Relaxed structures: Pb2SnSeTe2

Biaxial strain was applied to Pb2SnSeTe2 in the (010) plane. Positive strain is tensile. Indices refer to the conventional cell of the ordered crystal (Imm2). The atoms and the rest of the lattice relaxed, so that the only stress is the imposed one.

Pb2SnSeTe2 (Imm2), -1.6% biaxial strain in the (010) plane, relaxed in r2SCAN (VASP):
{"group": "Imm2", "cell": {"a": 4.419, "b": 6.384, "c": 13.39}, "sites": [["Pb", "2b", 0, 0.5, 0.334], ["Pb", "2b", 0, 0.5, 0.9875], ["Se", "2a", 0, 0, 0.3289], ["Sn", "2b", 0, 0.5, 0.6765], ["Te", "2a", 0, 0, 0.0097], ["Te", "2a", 0, 0, 0.6634]]}

Pb2SnSeTe2 (Imm2), -1.6% biaxial strain in the (010) plane, relaxed in PBEsol (VASP):
{"group": "Imm2", "cell": {"a": 4.368, "b": 6.295, "c": 13.096}, "sites": [["Pb", "2b", 0, 0.5, 0.3352], ["Pb", "2b", 0, 0.5, 0.9874], ["Se", "2a", 0, 0, 0.3277], ["Sn", "2b", 0, 0.5, 0.6777], ["Te", "2a", 0, 0, 0.0099], ["Te", "2a", 0, 0, 0.6621]]}

Pb2SnSeTe2 (Imm2), -0.8% biaxial strain in the (010) plane, relaxed in r2SCAN (VASP):
{"group": "Imm2", "cell": {"a": 4.455, "b": 6.375, "c": 13.499}, "sites": [["Pb", "2b", 0, 0.5, 0.3315], ["Pb", "2b", 0, 0.5, 0.9845], ["Se", "2a", 0, 0, 0.3321], ["Sn", "2b", 0, 0.5, 0.6735], ["Te", "2a", 0, 0, 0.0124], ["Te", "2a", 0, 0, 0.6659]]}

Pb2SnSeTe2 (Imm2), -0.8% biaxial strain in the (010) plane, relaxed in PBEsol (VASP):
{"group": "Imm2", "cell": {"a": 4.403, "b": 6.29, "c": 13.203}, "sites": [["Pb", "2b", 0, 0.5, 0.3347], ["Pb", "2b", 0, 0.5, 0.9872], ["Se", "2a", 0, 0, 0.3281], ["Sn", "2b", 0, 0.5, 0.6773], ["Te", "2a", 0, 0, 0.0102], ["Te", "2a", 0, 0, 0.6625]]}

Pb2SnSeTe2 (Imm2), +0.8% biaxial strain in the (010) plane, relaxed in r2SCAN (VASP):
{"group": "Imm2", "cell": {"a": 4.527, "b": 6.363, "c": 13.717}, "sites": [["Pb", "2b", 0, 0.5, 0.3279], ["Pb", "2b", 0, 0.5, 0.9801], ["Se", "2a", 0, 0, 0.3369], ["Sn", "2b", 0, 0.5, 0.6691], ["Te", "2a", 0, 0, 0.0163], ["Te", "2a", 0, 0, 0.6698]]}

Pb2SnSeTe2 (Imm2), +0.8% biaxial strain in the (010) plane, relaxed in PBEsol (VASP):
{"group": "Imm2", "cell": {"a": 4.474, "b": 6.278, "c": 13.416}, "sites": [["Pb", "2b", 0, 0.5, 0.3321], ["Pb", "2b", 0, 0.5, 0.9847], ["Se", "2a", 0, 0, 0.3311], ["Sn", "2b", 0, 0.5, 0.6746], ["Te", "2a", 0, 0, 0.0125], ["Te", "2a", 0, 0, 0.6649]]}

Pb2SnSeTe2 (Imm2), +1.6% biaxial strain in the (010) plane, relaxed in r2SCAN (VASP):
{"group": "Imm2", "cell": {"a": 4.563, "b": 6.355, "c": 13.825}, "sites": [["Pb", "2b", 0, 0.5, 0.3264], ["Pb", "2b", 0, 0.5, 0.9784], ["Se", "2a", 0, 0, 0.3387], ["Sn", "2b", 0, 0.5, 0.6672], ["Te", "2a", 0, 0, 0.0178], ["Te", "2a", 0, 0, 0.6714]]}

Pb2SnSeTe2 (Imm2), +1.6% biaxial strain in the (010) plane, relaxed in PBEsol (VASP):
{"group": "Imm2", "cell": {"a": 4.51, "b": 6.274, "c": 13.522}, "sites": [["Pb", "2b", 0, 0.5, 0.3308], ["Pb", "2b", 0, 0.5, 0.9831], ["Se", "2a", 0, 0, 0.3327], ["Sn", "2b", 0, 0.5, 0.6731], ["Te", "2a", 0, 0, 0.014], ["Te", "2a", 0, 0, 0.6663]]}

Pb2SnSeTe2 (Imm2), +1.6% biaxial strain in the (010) plane, other dimensions held, relaxed in r2SCAN (VASP):
{"group": "Imm2", "cell": {"a": 4.563, "b": 6.369, "c": 13.825}, "sites": [["Pb", "2b", 0, 0.5, 0.3264], ["Pb", "2b", 0, 0.5, 0.9785], ["Se", "2a", 0, 0, 0.3387], ["Sn", "2b", 0, 0.5, 0.6672], ["Te", "2a", 0, 0, 0.0177], ["Te", "2a", 0, 0, 0.6714]]}

Pb2SnSeTe2 (Imm2), +1.6% biaxial strain in the (010) plane, other dimensions held, relaxed in PBEsol (VASP):
{"group": "Imm2", "cell": {"a": 4.51, "b": 6.284, "c": 13.522}, "sites": [["Pb", "2b", 0, 0.5, 0.331], ["Pb", "2b", 0, 0.5, 0.9835], ["Se", "2a", 0, 0, 0.3324], ["Sn", "2b", 0, 0.5, 0.6734], ["Te", "2a", 0, 0, 0.0136], ["Te", "2a", 0, 0, 0.6661]]}
